Computed properties of Cr3Si4As2 (C222)

This crystal was modelled from V3Si4As2 (C222; itself made from VSi2 by substitution) by replacing V by Cr.

We optimised the atoms and lattice with plane-wave PBEsol in GPAW, keeping the symmetry. We then ran LDA (VASP) on the result. For comparison we relaxed it with the machine-learned potential PET-OMat-S.

Computing times, on virtual CPUs of a shared server
Method | k-points | One run
PBEsol (GPAW) | 8×8×5 | 2.2 min on 8 CPUs
LDA (VASP) | 8×8×5 | not given
PET-OMat-S | n/a | under 1 s on 1 CPU
One run is the wall time to compute the 9-atom cell from scratch, at fixed geometry with those k-points, plus any analysis of its bands, orbitals and charges, which differs between methods.

The density of states is a broadened average over interpolated bands, and can be 20% or more from the value at the Fermi level itself. The spins were started parallel, and another order may lie lower.

The crystal is orthorhombic (C222). Its primitive cell in extended XYZ format, in Å:
9
Lattice="2.2467 -3.8892 0 2.2467 3.8892 0 0 0 6.5263" pbc="T T T"
Si 1.134 -0.64 5.492
Si 3.36 -0.64 1.035
Si 3.36 0.64 5.492
Si 1.134 0.64 1.035
Cr 1.123 -1.945 1.025
Cr 1.123 1.945 5.501
Cr 2.247 0 3.263
As 2.247 2.593 3.263
As 2.247 -2.593 3.263

Formation energy (eV/atom): PET-OMat-S gives −0.016
Spin moment per atom (μB): PBEsol gives 0.16, LDA gives 0.13
Volume per atom (Å³): PBEsol gives 12.67, PET-OMat-S gives 12.96
Bulk modulus (GPa): PET-OMat-S gives 166
Density of states at E_F (states/eV per atom): PBEsol gives 0.62, LDA gives 0.73

It has no band gap in PBEsol, and the states at the Fermi level are mainly Cr d.

At 0 K, PET-OMat-S finds no imaginary vibration in a supercell of 72 atoms.